Relaxed structures: LiO

Biaxial strain was applied to LiO in the (0001) plane. Positive strain is tensile. The atoms and the rest of the lattice relaxed, so that the only stress is the imposed one.

LiO (P63/mmc), relaxed in LDA (SIESTA):
{"group": "P6_3/mmc", "cell": {"a": 3.097, "c": 7.415}, "sites": [["Li", "2a", 0, 0, 0], ["Li", "2c", "1/3", "2/3", 0.25], ["O", "4f", "1/3", "2/3", 0.647]]}

LiO (P63/mmc), -0.8% biaxial strain in the (0001) plane, relaxed in r2SCAN (VASP):
{"group": "P6_3/mmc", "cell": {"a": 3.08, "c": 7.59}, "sites": [["Li", "2a", 0, 0, 0], ["Li", "2c", "1/3", "2/3", 0.25], ["O", "4f", "1/3", "2/3", 0.6487]]}

LiO (P63/mmc), -0.8% biaxial strain in the (0001) plane, relaxed in PBEsol (VASP):
{"group": "P6_3/mmc", "cell": {"a": 3.1, "c": 7.569}, "sites": [["Li", "2a", 0, 0, 0], ["Li", "2c", "1/3", "2/3", 0.25], ["O", "4f", "1/3", "2/3", 0.6489]]}

LiO (P63/mmc), -0.8% biaxial strain in the (0001) plane, relaxed in LDA (SIESTA):
{"group": "P6_3/mmc", "cell": {"a": 3.072, "c": 7.426}, "sites": [["Li", "2a", 0, 0, 0], ["Li", "2c", "1/3", "2/3", 0.25], ["O", "4f", "1/3", "2/3", 0.6472]]}

LiO (P63/mmc), +0.8% biaxial strain in the (0001) plane, relaxed in r2SCAN (VASP):
{"group": "P6_3/mmc", "cell": {"a": 3.13, "c": 7.575}, "sites": [["Li", "2a", 0, 0, 0], ["Li", "2c", "1/3", "2/3", 0.25], ["O", "4f", "1/3", "2/3", 0.6485]]}

LiO (P63/mmc), +0.8% biaxial strain in the (0001) plane, relaxed in PBEsol (VASP):
{"group": "P6_3/mmc", "cell": {"a": 3.15, "c": 7.549}, "sites": [["Li", "2a", 0, 0, 0], ["Li", "2c", "1/3", "2/3", 0.25], ["O", "4f", "1/3", "2/3", 0.6486]]}

LiO (P63/mmc), +0.8% biaxial strain in the (0001) plane, relaxed in LDA (SIESTA):
{"group": "P6_3/mmc", "cell": {"a": 3.121, "c": 7.405}, "sites": [["Li", "2a", 0, 0, 0], ["Li", "2c", "1/3", "2/3", 0.25], ["O", "4f", "1/3", "2/3", 0.6469]]}

LiO (P63/mmc), +1.6% biaxial strain in the (0001) plane, relaxed in r2SCAN (VASP):
{"group": "P6_3/mmc", "cell": {"a": 3.155, "c": 7.565}, "sites": [["Li", "2a", 0, 0, 0], ["Li", "2c", "1/3", "2/3", 0.25], ["O", "4f", "1/3", "2/3", 0.6483]]}

LiO (P63/mmc), +1.6% biaxial strain in the (0001) plane, relaxed in PBEsol (VASP):
{"group": "P6_3/mmc", "cell": {"a": 3.175, "c": 7.539}, "sites": [["Li", "2a", 0, 0, 0], ["Li", "2c", "1/3", "2/3", 0.25], ["O", "4f", "1/3", "2/3", 0.6484]]}

LiO (P63/mmc), +1.6% biaxial strain in the (0001) plane, relaxed in LDA (SIESTA):
{"group": "P6_3/mmc", "cell": {"a": 3.146, "c": 7.394}, "sites": [["Li", "2a", 0, 0, 0], ["Li", "2c", "1/3", "2/3", 0.25], ["O", "4f", "1/3", "2/3", 0.6467]]}

LiO (P63/mmc), +1.6% biaxial strain in the (0001) plane, other dimensions held, relaxed in r2SCAN (VASP):
{"group": "P6_3/mmc", "cell": {"a": 3.155, "c": 7.58}, "sites": [["Li", "2a", 0, 0, 0], ["Li", "2c", "1/3", "2/3", 0.25], ["O", "4f", "1/3", "2/3", 0.6485]]}

LiO (P63/mmc), +1.6% biaxial strain in the (0001) plane, other dimensions held, relaxed in PBEsol (VASP):
{"group": "P6_3/mmc", "cell": {"a": 3.175, "c": 7.558}, "sites": [["Li", "2a", 0, 0, 0], ["Li", "2c", "1/3", "2/3", 0.25], ["O", "4f", "1/3", "2/3", 0.6487]]}

LiO (P63/mmc), +1.6% biaxial strain in the (0001) plane, other dimensions held, relaxed in LDA (SIESTA):
{"group": "P6_3/mmc", "cell": {"a": 3.146, "c": 7.415}, "sites": [["Li", "2a", 0, 0, 0], ["Li", "2c", "1/3", "2/3", 0.25], ["O", "4f", "1/3", "2/3", 0.647]]}
